Orthorhombic Al3Ga3N4Sb2 from first principles

Al3Ga3N4Sb2 was built from Al3B3N4P2 (Amm2; itself made from BN by substitution) by replacing B by Ga, then replacing P by Sb.

PBE+D3(BJ): plane-wave DFT (VASP), gave the structure

Computing times, on virtual CPUs of a shared server
Method | k-points | One run
PBE+D3(BJ) (VASP) | 9×9×7 | 4.3 min on 6 CPUs
r2SCAN (VASP) | 9×9×7 | 4.3 min on 12 CPUs
One run is the wall time to compute the 12-atom cell from scratch, at fixed geometry with those k-points, plus any analysis of its bands, orbitals and charges, which differs between methods.

The cell's proportions changed by 34% as it relaxed. A machine-learned potential finds that this structure, once disturbed, distorts and gains at least 53 meV per atom. The density of states is a broadened average over interpolated bands, and can be 20% or more from the value at the Fermi level itself. The orbitals' densities at the program's own Fermi level add up to more than the PBE+D3(BJ) density of states. Two such values in three are over 10% too low, and some by half.

The crystal is orthorhombic, Amm2 (No. 38), with a = 4.107 Å, b = 3.227 Å, c = 29.332 Å. Its sites are Ga 2a (0, 0, 0.1001), 2b (1/2, 0, 0.6472), 2b (1/2, 0, 0.2522); N 2a (0, 0, 0.6410), 2a (0, 0, 0.2450), 2b (1/2, 0, 0.7122), 2a (0, 0, 0.9392); Al 2b (1/2, 0, 0.9522), 2a (0, 0, 0.7137), 2a (0, 0, 0.4060); Sb 2b (1/2, 0, 0.0448), 2b (1/2, 0, 0.3463).

Method | Formation energy (eV/atom) | Volume per atom (Å³) | Density of states within 0.4 eV of E_F (states/eV per atom)
PBE+D3(BJ) | −0.220 | 16.20 | 0.26

It has no band gap in PBE+D3(BJ).